Crystal record: WHfS3Te (P3m1)

WHfS3Te was modelled from WMoS3Te (P3m1; itself made from MoS2 by substitution) by replacing Mo by Hf.

We optimised the atoms and lattice with plane-wave rev-vdW-DF2 in VASP, keeping the symmetry.

Computing times, on virtual CPUs of a shared server
Method | k-points | One run
rev-vdW-DF2 (VASP) | 13×13×3 | 2.4 min on 2 CPUs
One run is the wall time to compute the 6-atom cell from scratch, at fixed geometry with those k-points, plus any analysis of its bands, orbitals and charges, which differs between methods.

The density of states is a broadened average over interpolated bands, and can be 20% or more from the value at the Fermi level itself. The formation energy's elemental references include the S8 molecule.

{"space_group": "P3m1 (No. 156)", "abc_angstrom": [3.343, 3.343, 13.055], "angles": [90, 90, 120], "sites": [["S", "1c", 0.6667, 0.3333, 0.6241], ["S", "1b", 0.3333, 0.6667, 0.3949], ["S", "1c", 0.6667, 0.3333, 0.8571], ["Hf", "1c", 0.6667, 0.3333, 0.2763], ["Te", "1b", 0.3333, 0.6667, 0.107], ["W", "1b", 0.3333, 0.6667, 0.7406]]}

Formation energy (eV/atom): rev-vdW-DF2 gives −0.909
Volume per atom (Å³): rev-vdW-DF2 gives 21.06
Density of states at E_F (states/eV per atom): rev-vdW-DF2 gives 0.56

It has no band gap in rev-vdW-DF2, and the states at the Fermi level are mainly Hf d and Te p.